Relaxed structures: TaNbCo

In TaNbCo, every Nb atom was replaced by Sc or V. Each began in the structure of TaNbCo, and the atoms and the lattice relaxed within its symmetry.

TaNbCo (P4/nbm), relaxed in r2SCAN:
{"group": "P4/nbm", "origin": 2, "cell": {"a": 6.077, "c": 9.977}, "sites": [["Co", "2a", 0.25, 0.25, 0], ["Co", "2b", 0.25, 0.25, 0.5], ["Co", "4g", 0.25, 0.25, 0.2499], ["Nb", "8m", 0.0906, 0.5906, 0.8739], ["Ta", "8m", 0.0874, 0.5874, 0.3759]]}

TaNbCo (P4/nbm), relaxed in PBEsol:
{"group": "P4/nbm", "origin": 2, "cell": {"a": 6.054, "c": 9.872}, "sites": [["Co", "2a", 0.25, 0.25, 0], ["Co", "2b", 0.25, 0.25, 0.5], ["Co", "4g", 0.25, 0.25, 0.2496], ["Nb", "8m", 0.0909, 0.5909, 0.8743], ["Ta", "8m", 0.0878, 0.5878, 0.3756]]}

TaNbCo (P4/nbm), relaxed in r2SCAN+rVV10:
{"group": "P4/nbm", "origin": 2, "cell": {"a": 6.061, "c": 9.949}, "sites": [["Co", "2a", 0.25, 0.25, 0], ["Co", "2b", 0.25, 0.25, 0.5], ["Co", "4g", 0.25, 0.25, 0.2499], ["Nb", "8m", 0.0907, 0.5907, 0.874], ["Ta", "8m", 0.0875, 0.5875, 0.3759]]}

ScTaCo (P4/nbm), relaxed in PBEsol:
{"group": "P4/nbm", "origin": 2, "cell": {"a": 6.096, "c": 10.479}, "sites": [["Co", "2a", 0.25, 0.25, 0], ["Co", "2b", 0.25, 0.25, 0.5], ["Co", "4g", 0.25, 0.25, 0.2627], ["Sc", "8m", 0.076, 0.576, 0.8643], ["Ta", "8m", 0.0888, 0.5888, 0.3858]]}

ScTaCo (P4/nbm), relaxed in r2SCAN+rVV10:
{"group": "P4/nbm", "origin": 2, "cell": {"a": 6.109, "c": 10.589}, "sites": [["Co", "2a", 0.25, 0.25, 0], ["Co", "2b", 0.25, 0.25, 0.5], ["Co", "4g", 0.25, 0.25, 0.2637], ["Sc", "8m", 0.0757, 0.5757, 0.8643], ["Ta", "8m", 0.088, 0.588, 0.386]]}

TaVCo (P4/nbm), relaxed in PBEsol:
{"group": "P4/nbm", "origin": 2, "cell": {"a": 5.874, "c": 9.545}, "sites": [["Co", "2a", 0.25, 0.25, 0], ["Co", "2b", 0.25, 0.25, 0.5], ["Co", "4g", 0.25, 0.25, 0.2391], ["Ta", "8m", 0.0862, 0.5862, 0.3646], ["V", "8m", 0.095, 0.595, 0.8865]]}

TaVCo (P4/nbm), relaxed in r2SCAN+rVV10:
{"group": "P4/nbm", "origin": 2, "cell": {"a": 5.88, "c": 9.597}, "sites": [["Co", "2a", 0.25, 0.25, 0], ["Co", "2b", 0.25, 0.25, 0.5], ["Co", "4g", 0.25, 0.25, 0.2391], ["Ta", "8m", 0.0859, 0.5859, 0.3649], ["V", "8m", 0.095, 0.595, 0.8859]]}

ScTaCo (P4/nbm), held on the lattice of TaNbCo, relaxed in r2SCAN:
{"group": "P4/nbm", "origin": 2, "cell": {"a": 6.077, "c": 9.977}, "sites": [["Co", "2a", 0.25, 0.25, 0], ["Co", "2b", 0.25, 0.25, 0.5], ["Co", "4g", 0.25, 0.25, 0.2567], ["Sc", "8m", 0.0823, 0.5823, 0.8662], ["Ta", "8m", 0.0893, 0.5893, 0.3834]]}

ScTaCo (P4/nbm), held on the lattice of TaNbCo, relaxed in PBEsol:
{"group": "P4/nbm", "origin": 2, "cell": {"a": 6.054, "c": 9.871}, "sites": [["Co", "2a", 0.25, 0.25, 0], ["Co", "2b", 0.25, 0.25, 0.5], ["Co", "4g", 0.25, 0.25, 0.2557], ["Sc", "8m", 0.083, 0.583, 0.8666], ["Ta", "8m", 0.0897, 0.5897, 0.383]]}

ScTaCo (P4/nbm), held on the lattice of TaNbCo, relaxed in r2SCAN+rVV10:
{"group": "P4/nbm", "origin": 2, "cell": {"a": 6.061, "c": 9.95}, "sites": [["Co", "2a", 0.25, 0.25, 0], ["Co", "2b", 0.25, 0.25, 0.5], ["Co", "4g", 0.25, 0.25, 0.2566], ["Sc", "8m", 0.0827, 0.5827, 0.8664], ["Ta", "8m", 0.0892, 0.5892, 0.3832]]}
